Computed properties of AlTa2W5 (Pm)

This crystal was derived from TiTa2W5 (Pm; itself made from W by substitution) by replacing Ti by Al.

Method
The geometry is from r2SCAN (500 eV cutoff) under symmetry constraints. Single-point runs followed with r2SCAN+SOC. Values from the hybrid HSE06 and PBEsol follow a separate relaxation.

Computing times, on virtual CPUs of a shared AMD EPYC server
Method | k-points | One run
r2SCAN | 8×9×8 | 2.7 min on 1 CPU
PBEsol | 8×9×8 | 90 s on 1 CPU
r2SCAN+SOC | 8×9×8 | 1.9 min on 4 CPUs
HSE06 | 7×7×7 | 90 s on 6 CPUs
HSE03 | 7×7×7 | 97 s on 6 CPUs
One run is the wall time to compute the 8-atom cell from scratch, at fixed geometry with those k-points, plus any analysis of its bands, orbitals and charges, which differs between methods.

HSE06 tends to make a metal's bands too wide and its moments too large, so a GGA is often nearer to measurement. The density of states is a broadened average over interpolated bands, and can be 20% or more from the value at the Fermi level itself.

Structure
The crystal is monoclinic (Pm). Its primitive cell in JSON:
{"lattice_angstrom": [[5.5104, 0.0, 0.0463], [0.0, 4.499, 0.0], [-1.793, 0.0, 5.2335]], "species": ["Al", "Ta", "Ta", "W", "W", "W", "W", "W"], "fractional": [[0.4949, 0.0, 0.4877], [0.7418, 0.5, 0.2562], [0.7568, 0.5, 0.7591], [0.0097, 0.0, 0.0111], [0.0016, 0.0, 0.5076], [0.5023, 0.0, 0.9929], [0.2386, 0.5, 0.2417], [0.2543, 0.5, 0.7437]]}

Properties
Property | r2SCAN | HSE06 | PBEsol | r2SCAN+SOC
Formation energy (eV/atom) | −0.019 | −0.018 | −0.004 | n/a
Volume per atom (Å³) | 16.27 | 16.20 | 16.02 | n/a
Density of states at E_F (states/eV per atom) | 0.58 | 0.45 | 0.65 | 0.50

It has no band gap in r2SCAN, and the states at the Fermi level are mainly W d and Ta d. It has none in HSE06 or HSE03 either.

Stability
At 0 K, the machine-learned potential MACE-MPA-0 finds no imaginary vibration in a supercell of 64 atoms.